Crystal record: MgCu2SbS4 (I-42m)

The starting structure is a calculated one from the Alexandria database (agm004872862).

Method
The geometry is from r2SCAN (our DFT code, 500 eV cutoff) under symmetry constraints. Values from PBEsol (our DFT code) and the machine-learned potential PET-OMat-S follow a separate relaxation.

Computing times, on virtual CPUs of a shared AMD EPYC server
Method | k-points | One run
r2SCAN (our DFT code) | 9×9×9 | 1.9 min on 1 CPU
r2SCAN (VASP) | 9×9×9 | not given
PBEsol (our DFT code) | 9×9×9 | 74 s on 1 CPU
r2SCAN+SOC (our DFT code) | 9×9×9 | 2.4 min on 2 CPUs
HSE06 (our DFT code) | 7×7×7 | 94 s on 8 CPUs
PET-OMat-S | n/a | under 1 s on 1 CPU
One run is the wall time to compute the 8-atom cell from scratch, at fixed geometry with those k-points, plus any analysis of its bands, orbitals and charges, which differs between methods.

The formation energy's elemental references include the S8 molecule. The density of states is a broadened average over interpolated bands, and can be 20% or more from the value at the Fermi level itself.

Structure
data_MgCu2SbS4
_symmetry_space_group_name_H-M 'I-42m'
_symmetry_Int_Tables_number 121
_cell_length_a 5.577
_cell_length_b 5.577
_cell_length_c 10.956
_cell_angle_alpha 90
_cell_angle_beta 90
_cell_angle_gamma 90
loop_
_atom_site_label
_atom_site_fract_x
_atom_site_fract_y
_atom_site_fract_z
Mg1 0 0 0
S1 0.2583 0.2583 0.3592
Cu1 0 0.5 0.25
Sb1 0 0 0.5

Properties
Property | r2SCAN | PBEsol | PET-OMat-S
Formation energy (eV/atom) | −0.569 | −0.477 | −0.457
Volume per atom (Å³) | 21.30 | 20.84 | 21.69
Bulk modulus (GPa) | n/a | 69 | n/a
Density of states at E_F (states/eV per atom) | 0.41 | 0.41 | n/a
Shear modulus (GPa) | n/a | 10 | n/a
Debye temperature from elasticity (K) | n/a | 194 | n/a
Highest phonon at Γ (cm⁻¹) | n/a | 344 | 336

It has no band gap in r2SCAN. It has none in HSE06 either.

Stability
At 0 K, PBEsol finds an imaginary vibration in a supercell of 64 atoms, which may only come from too few k-points.